PtCo3Ge4 (Pm)

This crystal was derived from PtNi3Ge4 (Pm; itself made from NiGe by substitution) by replacing Ni by Co.

How was it computed?
GPAW relaxed the cell in PBEsol, with GPAW's PBE PAW data sets, plane waves to 650 eV, Gaussian smearing of 0.1 eV. A copy was also relaxed with the machine-learned potential PET-OMat-S.

Computing times, on virtual CPUs of a shared server
Method | k-points | One run
PBEsol (GPAW) | 7×11×7 | 2 min on 6 CPUs
rSCAN (VASP) | 7×11×7 | not given
PET-OMat-S | n/a | under 1 s on 1 CPU
One run is the wall time to compute the 8-atom cell from scratch, at fixed geometry with those k-points, plus any analysis of its bands, orbitals and charges, which differs between methods.

The density of states is a broadened average over interpolated bands, and can be 20% or more from the value at the Fermi level itself. The orbitals' densities at the program's own Fermi level add up to more than the PBEsol density of states. Two such values in three are over 10% too low, and some by half. The properties listed below are for a state with no moment on Co.

What does the calculation predict?
Method | Formation energy (eV/atom) | Volume per atom (Å³) | Bulk modulus (GPa) | Density of states at E_F (states/eV per atom)
PBEsol | −0.355 | 13.62 | n/a | 0.46
PET-OMat-S | −0.282 | 14.19 | 150 | n/a

It has no band gap in PBEsol, and the states at the Fermi level are mainly Co d.

What is known of its stability?
At 0 K, PET-OMat-S finds no imaginary vibration in a supercell of 32 atoms.

Where are the atoms?
The crystal is monoclinic (Pm). Its primitive cell in POSCAR format:
PtCo3Ge4
1.0
5.3435 0 0.0201
0 3.3602 0
0.0214 0 6.0705
Co Ge Pt
3 4 1
Direct
0.5015 0 0.6968
0.4908 0.5 0.2976
0.9967 0.5 0.2029
0.6886 0 0.0939
0.3278 0.5 0.9325
0.199 0 0.4122
0.7926 0.5 0.5614
0.0031 0 0.8028